Relaxed structures: Mg2Si

In Mg2Si, every Si atom was replaced by Ge or Sn. Each began in the structure of Mg2Si, and the atoms and the lattice relaxed within its symmetry.

Mg2Ge (Fm-3m), held on the lattice of Mg2Si, relaxed in PBEsol (VASP):
{"group": "Fm-3m", "cell": {"a": 6.324}, "sites": [["Ge", "4a", 0, 0, 0], ["Mg", "8c", 0.25, 0.25, 0.25]]}

Mg2Ge (Fm-3m), held on the lattice of Mg2Si, relaxed in PBE (Quantum ESPRESSO):
{"group": "Fm-3m", "cell": {"a": 6.361}, "sites": [["Ge", "4a", 0, 0, 0], ["Mg", "8c", 0.25, 0.25, 0.25]]}
